Relaxed structures: PbFe2SnO6

A uniaxial stress strained PbFe2SnO6 along [0001]. Positive strain is tensile. Indices refer to the conventional cell of the ordered crystal (R3). The atoms and the rest of the lattice relaxed, so that the only stress is the imposed one.

PbFe2SnO6 (R3), -0.8% uniaxial strain along [0001], spin-polarized, relaxed in PBEsol (VASP):
{"group": "R3", "cell": {"a": 5.396, "c": 13.988}, "sites": [["Fe", "3a", 0, 0, 0.2163], ["Fe", "3a", 0, 0, 0.7222], ["O", "9b", 0.0284, 0.6913, 0.7878], ["O", "9b", 0.1148, 0.3512, 0.2827], ["Pb", "3a", 0, 0, 0.9829], ["Sn", "3a", 0, 0, 0.509]]}

PbFe2SnO6 (R3), -1.6% uniaxial strain along [0001], spin-polarized, relaxed in PBEsol (VASP):
{"group": "R3", "cell": {"a": 5.406, "c": 13.875}, "sites": [["Fe", "3a", 0, 0, 0.2167], ["Fe", "3a", 0, 0, 0.7223], ["O", "9b", 0.0286, 0.6916, 0.7878], ["O", "9b", 0.1138, 0.3516, 0.283], ["Pb", "3a", 0, 0, 0.9821], ["Sn", "3a", 0, 0, 0.5085]]}

PbFe2SnO6 (R3), -2.4% uniaxial strain along [0001], spin-polarized, relaxed in PBEsol (VASP):
{"group": "R3", "cell": {"a": 5.417, "c": 13.762}, "sites": [["Fe", "3a", 0, 0, 0.2171], ["Fe", "3a", 0, 0, 0.7225], ["O", "9b", 0.0291, 0.6918, 0.7878], ["O", "9b", 0.113, 0.352, 0.2832], ["Pb", "3a", 0, 0, 0.9813], ["Sn", "3a", 0, 0, 0.5079]]}

PbFe2SnO6 (R3), -2.4% uniaxial strain along [0001], other dimensions held, spin-polarized, relaxed in PBEsol (VASP):
{"group": "R3", "cell": {"a": 5.386, "c": 13.762}, "sites": [["Fe", "3a", 0, 0, 0.2775], ["Fe", "3a", 0, 0, 0.7836], ["O", "9b", 0.0055, 0.6416, 0.5455], ["O", "9b", 0.0181, 0.4478, 0.0498], ["Pb", "3a", 0, 0, 0.0192], ["Sn", "3a", 0, 0, 0.4921]]}
